Relaxed structures: Cd2InGa3O8

Biaxial strain was applied to Cd2InGa3O8 in the (0001) plane. Positive strain is tensile. Indices refer to the conventional cell of the ordered crystal (R-3m). On the cubic axes of the simpler crystal in which Ga and In aren't told apart, (0001) is of the type {111}. The atoms and the rest of the lattice relaxed, so that the only stress is the imposed one.

Cd2InGa3O8 (R-3m), -1.2% biaxial strain in the (0001) plane, relaxed in PBEsol (VASP):
{"group": "R-3m", "cell": {"a": 6.059, "c": 15.693}, "sites": [["Cd", "6c", 0, 0, 0.1294], ["Ga", "9e", 0, 0.5, 0], ["In", "3b", 0, 0, 0.5], ["O", "6c", 0, 0, 0.2673], ["O", "18h", 0.0365, 0.5183, 0.2624]]}

Cd2InGa3O8 (R-3m), +1.2% biaxial strain in the (0001) plane, relaxed in PBEsol (VASP):
{"group": "R-3m", "cell": {"a": 6.207, "c": 15.414}, "sites": [["Cd", "6c", 0, 0, 0.1247], ["Ga", "9e", 0, 0.5, 0], ["In", "3b", 0, 0, 0.5], ["O", "6c", 0, 0, 0.2662], ["O", "18h", 0.0388, 0.5194, 0.2628]]}

Cd2InGa3O8 (R-3m), +2.4% biaxial strain in the (0001) plane, relaxed in PBEsol (VASP):
{"group": "R-3m", "cell": {"a": 6.28, "c": 15.276}, "sites": [["Cd", "6c", 0, 0, 0.1226], ["Ga", "9e", 0, 0.5, 0], ["In", "3b", 0, 0, 0.5], ["O", "6c", 0, 0, 0.2657], ["O", "18h", 0.0397, 0.5199, 0.2629]]}

Cd2InGa3O8 (R-3m), +2.4% biaxial strain in the (0001) plane, other dimensions held, relaxed in PBEsol (VASP):
{"group": "R-3m", "cell": {"a": 6.28, "c": 15.553}, "sites": [["Cd", "6c", 0, 0, 0.1239], ["Ga", "9e", 0, 0.5, 0], ["In", "3b", 0, 0, 0.5], ["O", "6c", 0, 0, 0.2662], ["O", "18h", 0.0401, 0.52, 0.2628]]}
